Relaxed structures: GeSi2

In GeSi2, every Ge atom was replaced by C or Sn. Each began in the structure of GeSi2, and the atoms and the lattice relaxed within its symmetry.

CSi2 (P-3m1), relaxed in PBE (GPAW):
{"group": "P-3m1", "cell": {"a": 3.209, "c": 8.938}, "sites": [["C", "2c", 0, 0, 0.4093], ["Si", "2d", "1/3", "2/3", 0.0733], ["Si", "2d", "1/3", "2/3", 0.3362]]}

SnSi2 (P-3m1), relaxed in PBE (GPAW):
{"group": "P-3m1", "cell": {"a": 4.147, "c": 10.168}, "sites": [["Si", "2d", "1/3", "2/3", 0.0347], ["Si", "2d", "1/3", "2/3", 0.2673], ["Sn", "2c", 0, 0, 0.3599]]}

SnSi2 (P-3m1), held on the lattice of GeSi2, relaxed in PBE (GPAW):
{"group": "P-3m1", "cell": {"a": 3.938, "c": 9.625}, "sites": [["Si", "2d", "1/3", "2/3", 0.0315], ["Si", "2d", "1/3", "2/3", 0.2661], ["Sn", "2c", 0, 0, 0.3613]]}
